MgScGa (P-62m)

The starting structure is a calculated one from the Open Quantum Materials Database.

Method
We optimised the atoms and lattice with plane-wave r2SCAN in our DFT code, keeping the symmetry. We then ran the hybrid HSE06 (our DFT code) on the result. For comparison we relaxed it with PBEsol (our DFT code).

Computing times, on virtual CPUs of a shared AMD EPYC server
Method | k-points | One run
r2SCAN (our DFT code) | 5×5×8 | 58 s on 1 CPU
r2SCAN (VASP) | 5×5×8 | not given
PBEsol (our DFT code) | 5×5×8 | 27 s on 1 CPU
r2SCAN+D3(BJ)-ATM (our DFT code) | 5×5×8 | 37 s on 1 CPU
HSE06 (our DFT code) | 5×5×8 | 79 s on 6 CPUs
One run is the wall time to compute the 9-atom cell from scratch, at fixed geometry with those k-points, plus any analysis of its bands, orbitals and charges, which differs between methods.

HSE06 tends to make a metal's bands too wide and its moments too large, so a GGA is often nearer to measurement. The density of states is a broadened average over interpolated bands, and can be 20% or more from the value at the Fermi level itself.

Properties
Property | Method and value
Formation energy (eV/atom) | r2SCAN gives −0.485, PBEsol gives −0.437
Volume per atom (Å³) | r2SCAN gives 19.88, PBEsol gives 19.50
Bulk modulus (GPa) | PBEsol gives 70
Density of states at E_F (states/eV per atom) | r2SCAN gives 0.22, HSE06 gives 0.14, PBEsol gives 0.26
Shear modulus (GPa) | PBEsol gives 54
Debye temperature from elasticity (K) | PBEsol gives 450

It has no band gap in r2SCAN, and the states at the Fermi level are mainly Sc d. It has none in HSE06 either.

Stability
At 0 K, PBEsol finds no imaginary vibration at the zone centre.

Structure
The crystal is hexagonal (P-62m). Its primitive cell in JSON:
{"lattice_angstrom": [[6.985, 0.0, 0.0], [-3.4925, 6.0492, 0.0], [0.0, 0.0, 4.2354]], "species": ["Mg", "Mg", "Mg", "Sc", "Sc", "Sc", "Ga", "Ga", "Ga"], "fractional": [[0.0, 0.2457, 0.5], [0.2457, 0.0, 0.5], [0.7543, 0.7543, 0.5], [0.0, 0.5713, 0.0], [0.5713, 0.0, 0.0], [0.4287, 0.4287, 0.0], [0.0, 0.0, 0.0], [0.6667, 0.3333, 0.5], [0.3333, 0.6667, 0.5]]}